Trigonal Ca2PbI6 from first principles

The starting structure is a calculated one from the Alexandria database (agm005649641).

Structure relaxed by HSE06+D3 in the program VASP. Also run on that structure: the hybrid HISS+SOC (our DFT code). Relaxed separately: r2SCAN+D3(BJ) (our DFT code) and the machine-learned potential MACE-MPA-0+D3(BJ).

Computing times, on virtual CPUs of a shared AMD EPYC server
Method | k-points | One run
HSE06+D3 (VASP) | 2×2×2 | not given
r2SCAN+D3(BJ) (our DFT code) | 4×4×4 | 48 s on 1 CPU
r2SCAN (VASP) | 4×4×4 | not given
HISS+SOC (our DFT code) | 2×2×2 | 2.2 min on 4 CPUs
MACE-MPA-0+D3(BJ) | n/a | under 1 s on 1 CPU
One run is the wall time to compute the 9-atom cell from scratch, at fixed geometry with those k-points, plus any analysis of its bands, orbitals and charges, which differs between methods. Semilocal runs correct the energies, forces and stresses of HSE06+D3 (VASP) and HISS+SOC (our DFT code) for a coarse k-mesh, and a single run's time leaves them out.

The formation energy's elemental references include the I2 molecule. HSE06+D3 (VASP): In tests on layered crystals, this functional mostly had a layer's own lattice within 1%, but put the layers 2 to 3% too far apart. HISS is a doubly range-separated hybrid on PBE, with exact exchange only at middle range. The HSE06+D3 k-mesh is coarse, which can put its gap about 0.05 eV off.

Property | HSE06+D3 | r2SCAN+D3(BJ) | HISS+SOC | MACE-MPA-0+D3(BJ)
Band gap (eV) | 4.11 | 3.71 | 3.41 | n/a
Formation energy (eV/atom) | n/a | −1.745 | n/a | −1.646
Volume per atom (Å³) | 42.93 | 41.41 | n/a | 41.22
Bulk modulus (GPa) | n/a | n/a | n/a | 12
Harmonic-mean electron mass (m_e) | 0.865 | 0.909 | 0.829 | n/a
Harmonic-mean hole mass (m_e) | 2.12 | 1.50 | 2.21 | n/a

In HSE06+D3 the gap is direct; the valence edge is mainly I p; the conduction edge is mainly Pb p and I p. Local-orbital LDA in the program SIESTA disagrees on the volume per atom, giving 37.53 Å³.

At 0 K, rVV10 in our DFT code finds no imaginary vibration at the zone centre.

The crystal is trigonal (P-31m). Its primitive cell in extended XYZ format, in Å:
9
Lattice="7.9006 0 0 -3.9503 6.8422 0 0 0 7.1466" pbc="T T T"
Ca 0 4.561 0
Ca 3.95 2.281 0
I 2.705 0 1.773
I 5.196 0 5.373
I -1.352 2.342 1.773
I -2.598 4.5 5.373
I 2.598 4.5 1.773
I 1.352 2.342 5.373
Pb 0 0 0

Ca has 6 I at 3.15 Å; Pb has 6 I at 3.23 Å.